Relaxed structures: KCu3Se2

In KCu3Se2, one Cu atom in 18 (9-fold site) was replaced by Mg, Ni or Zn. All runs used one cell of 36 atoms, in which the atoms and the lattice relaxed.

KCu3Se2 (C2/m), relaxed in r2SCAN+rVV10:
{"group": "C2/m", "cell": {"a": 15.07, "b": 3.967, "c": 8.317, "beta": 112.25}, "sites": [["Cu", "4i", 0.0596, 0, 0.4129], ["Cu", "4i", 0.0854, 0.5, 0.6242], ["Cu", "4i", 0.1894, 0.5, 0.4485], ["K", "4i", 0.1363, 0, 0.047], ["Se", "4i", 0.0226, 0.5, 0.2302], ["Se", "4i", 0.1978, 0, 0.6898]]}

Mg substituting for Cu (9-fold site) in KCu3Se2 (C2/m), 1 in 18, relaxed in r2SCAN:
36
Lattice="-3.2318 0 7.9385 7.6318 -5.9541 -0.0408 7.6318 5.9541 -0.0408" pbc="T T T"
K 9.532 -1.985 0.317
K 1.938 0.002 0.335
K 9.569 1.983 0.294
Se 7.235 3.969 1.615
Se 7.221 -3.949 1.809
Se 7.221 -0.02 1.809
Se 3.618 -1.985 2.51
Se 11.177 -0.021 2.523
Se 3.545 2.005 2.564
Cu 5.141 -3.994 3.036
Cu 5.141 0.025 3.036
Cu 5.24 3.969 2.953
Cu 7.034 2.049 3.131
Cu -0.597 -0.065 3.172
Cu 7.202 -1.985 3.278
Cu 1.338 -1.985 3.383
Cu 9.012 0.483 3.437
Cu 1.38 1.501 3.478
Mg 10.507 -1.985 4.214
Cu 3.013 -3.667 4.411
Cu 3.013 -0.302 4.411
Cu 12.675 0.002 4.635
Cu 5.018 -1.985 4.685
Cu 5.043 1.983 4.675
Cu 6.9 3.969 4.848
Cu 6.928 -4.003 4.879
Cu 6.928 0.034 4.879
Se 0.813 -0.042 5.394
Se 8.445 2.027 5.354
Se 8.315 -1.985 5.516
Se 4.808 -3.981 6.093
Se 4.808 0.012 6.093
Se 4.761 3.969 6.085
K 10.07 0.061 7.505
K 2.439 1.924 7.546
K 2.506 -1.985 7.56

Mg substituting for Cu (9-fold site) in KCu3Se2 (C2/m), 1 in 18, relaxed in PBEsol:
36
Lattice="-3.1954 0 7.8492 7.5478 -5.8856 -0.0396 7.5478 5.8856 -0.0396" pbc="T T T"
K 9.439 -1.962 0.333
K 1.934 -0.004 0.349
K 9.482 1.966 0.309
Se 7.163 3.924 1.601
Se 7.145 -3.891 1.746
Se 7.145 -0.033 1.746
Se 3.591 -1.962 2.488
Se 11.079 -0.005 2.486
Se 3.531 1.967 2.526
Cu 5.155 3.924 2.901
Cu 5.1 -3.932 2.977
Cu 5.1 0.009 2.977
Cu -0.586 -0.047 3.121
Cu 6.962 2.009 3.082
Cu 7.181 -1.962 3.243
Cu 1.347 -1.962 3.386
Cu 8.897 0.383 3.392
Cu 1.349 1.578 3.431
Mg 10.375 -1.962 4.186
Cu 2.997 -0.193 4.342
Cu 10.545 2.155 4.303
Cu 4.951 -1.962 4.641
Cu 12.515 0.011 4.598
Cu 4.968 1.951 4.637
Cu 6.841 -3.956 4.849
Cu 6.841 0.032 4.849
Cu 6.812 3.924 4.795
Se 0.796 -0.036 5.309
Se 8.344 1.997 5.269
Se 8.189 -1.962 5.499
Se 4.723 3.924 6.049
Se 4.747 -3.931 6.061
Se 4.747 0.007 6.061
K 2.45 -1.962 7.436
K 9.948 0.059 7.422
K 2.401 1.903 7.462

Mg substituting for Cu (9-fold site) in KCu3Se2 (C2/m), 1 in 18, relaxed in r2SCAN+rVV10:
36
Lattice="-3.1957 0 7.8519 7.5841 -5.9111 -0.0251 7.5841 5.9111 -0.0251" pbc="T T T"
K 9.482 -1.97 0.333
K 1.943 -0.003 0.321
K 9.527 1.973 0.296
Se 7.204 3.941 1.595
Se 7.198 -3.922 1.782
Se 7.198 -0.019 1.782
Se 3.604 -1.97 2.464
Se 11.123 -0.016 2.491
Se 3.539 1.986 2.516
Cu 5.207 3.941 2.92
Cu 5.121 -3.951 3
Cu 5.121 0.01 3
Cu -0.585 -0.063 3.136
Cu 6.999 2.033 3.111
Cu 7.181 -1.97 3.258
Cu 1.338 -1.97 3.358
Cu 8.969 0.471 3.424
Cu 1.385 1.499 3.449
Mg 10.44 -1.97 4.186
Cu 3.008 -3.64 4.376
Cu 3.008 -0.3 4.376
Cu 12.588 0.011 4.611
Cu 5.004 1.959 4.636
Cu 5.012 -1.97 4.659
Cu 6.856 3.941 4.822
Cu 6.888 -3.977 4.853
Cu 6.888 0.036 4.853
Se 8.399 2.014 5.338
Se 0.815 -0.043 5.363
Se 8.268 -1.97 5.504
Se 4.727 3.941 6.044
Se 4.776 -3.952 6.069
Se 4.776 0.011 6.069
K 2.486 -1.97 7.507
K 10.004 0.062 7.464
K 2.42 1.908 7.489

Ni substituting for Cu (9-fold site) in KCu3Se2 (C2/m), 1 in 18, spin-polarized, relaxed in r2SCAN:
36
Lattice="-3.1677 0 7.792 7.5424 -6.0025 -0.0145 7.5424 6.0025 -0.0145" pbc="T T T"
K 9.454 -2.001 0.346
K 9.423 2.022 0.347
K 1.881 -0.021 0.361
Se 7.166 -3.983 1.824
Se 7.166 -0.019 1.824
Se 7.106 4.002 1.805
Se 11.128 0.001 2.362
Se 3.585 2 2.377
Se 3.578 -2.001 2.456
Cu 5.061 -4.032 2.921
Cu 5.061 0.03 2.921
Cu 4.981 4.002 2.891
Cu 7.307 -2.001 3.235
Cu -0.445 0.013 3.217
Cu 7.098 1.987 3.203
Cu 1.396 -2.001 3.464
Cu 9.039 0.085 3.503
Cu 1.496 1.916 3.517
Ni 10.403 -2.001 4.298
Cu 2.955 -0.123 4.321
Cu 10.497 2.123 4.306
Cu 12.215 0.011 4.524
Cu 4.673 1.99 4.538
Cu 4.893 -2.001 4.551
Cu 6.904 -3.966 4.845
Cu 6.904 -0.035 4.845
Cu 6.796 4.002 4.795
Se 0.791 -0.021 5.339
Se 8.333 2.021 5.324
Se 8.362 -2.001 5.427
Se 4.698 4.002 5.914
Se 4.801 -4.009 5.954
Se 4.801 0.008 5.954
K 2.497 -2.001 7.424
K 10.023 0.034 7.393
K 2.481 1.967 7.408

Ni substituting for Cu (9-fold site) in KCu3Se2 (C2/m), 1 in 18, spin-polarized, relaxed in PBEsol:
36
Lattice="-3.1338 0 7.7404 7.455 -5.8977 -0.0171 7.455 5.8977 -0.0171" pbc="T T T"
K 9.37 -1.966 0.357
K 1.888 -0.014 0.377
K 9.343 1.98 0.359
Se 7.086 -3.937 1.741
Se 7.086 0.006 1.741
Se 7.06 3.932 1.754
Se 11.004 -0.006 2.397
Se 3.549 1.972 2.414
Se 3.533 -1.966 2.463
Cu 5.017 -3.945 2.885
Cu 5.017 0.013 2.885
Cu 4.997 3.932 2.895
Cu 7.045 -1.966 3.142
Cu -0.455 0.008 3.183
Cu 7 1.958 3.166
Cu 8.885 -0.042 3.446
Cu 1.373 -1.966 3.478
Cu 1.43 2.008 3.463
Cu 10.368 1.992 4.235
Ni 10.394 -1.966 4.266
Cu 2.913 -0.026 4.252
Cu 12.15 0.006 4.535
Cu 4.833 -1.966 4.556
Cu 4.695 1.96 4.552
Cu 6.789 -3.9 4.825
Cu 6.789 -0.031 4.825
Cu 6.736 3.932 4.852
Se 8.3 -1.966 5.252
Se 0.769 -0.005 5.293
Se 8.224 1.971 5.276
Se 4.643 3.932 5.938
Se 4.711 -3.934 5.957
Se 4.711 0.003 5.957
K 2.429 -1.966 7.347
K 9.871 0.004 7.315
K 2.416 1.962 7.332

Ni substituting for Cu (9-fold site) in KCu3Se2 (C2/m), 1 in 18, spin-polarized, relaxed in r2SCAN+rVV10:
36
Lattice="-3.1439 0 7.7131 7.4933 -5.9595 -0.0112 7.4933 5.9595 -0.0112" pbc="T T T"
K 9.404 -1.986 0.341
K 9.375 2.01 0.339
K 1.881 -0.023 0.351
Se 7.135 -3.957 1.783
Se 7.135 -0.016 1.783
Se 7.076 3.973 1.759
Se 11.057 0 2.333
Se 3.564 1.987 2.345
Se 3.558 -1.986 2.416
Cu 5.039 -3.999 2.881
Cu 5.039 0.026 2.881
Cu 4.969 3.973 2.861
Cu 7.253 -1.986 3.201
Cu -0.457 0.009 3.181
Cu 7.036 1.978 3.169
Cu 1.383 -1.986 3.434
Cu 8.975 0.089 3.477
Cu 1.481 1.897 3.488
Ni 10.338 -1.986 4.241
Cu 2.94 -0.119 4.27
Cu 10.434 2.105 4.259
Cu 4.877 -1.986 4.513
Cu 12.154 0.014 4.49
Cu 4.66 1.973 4.502
Cu 6.849 -3.94 4.811
Cu 6.849 -0.033 4.811
Cu 6.75 3.973 4.773
Se 0.785 -0.02 5.302
Se 8.279 2.006 5.291
Se 8.31 -1.986 5.389
Se 4.757 -3.978 5.925
Se 4.757 0.005 5.925
Se 4.653 3.973 5.878
K 9.95 0.036 7.329
K 2.457 1.951 7.34
K 2.47 -1.986 7.357

Zn substituting for Cu (9-fold site) in KCu3Se2 (C2/m), 1 in 18, relaxed in r2SCAN:
36
Lattice="-3.2033 0 7.9266 7.5937 -5.9405 -0.0286 7.5937 5.9405 -0.0286" pbc="T T T"
K 9.513 1.984 0.336
K 9.496 -1.98 0.36
K 1.92 -0.004 0.365
Se 7.19 3.96 1.686
Se 7.185 -3.958 1.779
Se 7.185 -0.002 1.779
Se 3.58 -1.98 2.515
Se 11.141 -0.017 2.524
Se 3.547 1.997 2.552
Cu 5.123 -3.949 3.015
Cu 5.123 -0.012 3.015
Cu 5.168 3.96 2.987
Cu 7.101 -1.98 3.228
Cu -0.545 -0.041 3.208
Cu 7.049 2.021 3.18
Cu 1.356 -1.98 3.46
Cu 8.97 0.308 3.479
Cu 1.376 1.672 3.508
Zn 10.543 -1.98 4.227
Cu 3.011 -0.186 4.41
Cu 10.605 2.166 4.382
Cu 12.57 0.03 4.638
Cu 4.957 -1.98 4.686
Cu 4.977 1.95 4.667
Cu 6.885 -3.968 4.877
Cu 6.885 0.008 4.877
Cu 6.858 3.96 4.875
Se 8.395 -1.98 5.389
Se 0.812 -0.021 5.392
Se 8.406 2.001 5.364
Se 4.808 -3.961 6.12
Se 4.808 0.001 6.12
Se 4.736 3.96 6.08
K 2.482 -1.98 7.542
K 10.043 0.037 7.499
K 2.45 1.943 7.528

Zn substituting for Cu (9-fold site) in KCu3Se2 (C2/m), 1 in 18, relaxed in PBEsol:
36
Lattice="-3.1667 0 7.8275 7.5113 -5.8753 -0.0264 7.5113 5.8753 -0.0264" pbc="T T T"
K 9.429 1.962 0.349
K 9.408 -1.958 0.36
K 1.918 -0.003 0.375
Se 7.115 -3.911 1.721
Se 7.115 -0.006 1.721
Se 7.128 3.917 1.667
Se 3.554 -1.958 2.483
Se 11.045 -0.001 2.484
Se 3.533 1.959 2.511
Cu 5.102 3.917 2.927
Cu 5.078 -3.896 2.958
Cu 5.078 -0.021 2.958
Cu 7 1.981 3.13
Cu 7.031 -1.958 3.175
Cu -0.511 -0.022 3.156
Cu 8.868 0.168 3.445
Cu 1.367 -1.958 3.454
Cu 1.357 1.79 3.471
Zn 10.435 -1.958 4.194
Cu 2.977 -0.085 4.333
Cu 10.488 2.043 4.307
Cu 4.872 -1.958 4.639
Cu 12.429 0.022 4.598
Cu 4.918 1.936 4.624
Cu 6.795 -3.93 4.842
Cu 6.795 0.013 4.842
Cu 6.779 3.917 4.823
Se 8.276 -1.958 5.336
Se 0.793 -0.013 5.317
Se 8.304 1.972 5.29
Se 4.694 3.917 6.042
Se 4.738 -3.917 6.071
Se 4.738 0 6.071
K 2.427 -1.958 7.424
K 9.922 0.031 7.41
K 2.411 1.927 7.436

Zn substituting for Cu (9-fold site) in KCu3Se2 (C2/m), 1 in 18, relaxed in r2SCAN+rVV10:
36
Lattice="-3.1654 0 7.8343 7.547 -5.896 -0.0108 7.547 5.896 -0.0108" pbc="T T T"
K 9.474 1.97 0.34
K 9.456 -1.965 0.359
K 1.927 -0.005 0.351
Se 7.17 3.931 1.67
Se 7.165 -3.928 1.755
Se 7.165 -0.003 1.755
Se 3.568 -1.965 2.469
Se 11.088 -0.012 2.49
Se 3.541 1.978 2.501
Cu 5.146 3.931 2.95
Cu 5.104 -3.915 2.978
Cu 5.104 -0.016 2.978
Cu 7.08 -1.965 3.21
Cu -0.521 -0.035 3.173
Cu 7.026 2.001 3.162
Cu 1.364 -1.965 3.44
Cu 8.928 0.255 3.475
Cu 1.381 1.71 3.486
Zn 10.491 -1.965 4.206
Cu 2.999 -0.158 4.363
Cu 10.546 2.123 4.353
Cu 4.93 -1.965 4.647
Cu 12.491 0.027 4.616
Cu 4.944 1.938 4.626
Cu 6.818 3.931 4.849
Cu 6.84 -3.943 4.852
Cu 6.84 0.012 4.852
Se 8.351 -1.965 5.375
Se 0.813 -0.018 5.361
Se 8.36 1.983 5.35
Se 4.706 3.931 6.048
Se 4.77 -3.932 6.086
Se 4.77 0.001 6.086
K 2.463 -1.965 7.481
K 9.982 0.036 7.463
K 2.435 1.929 7.474
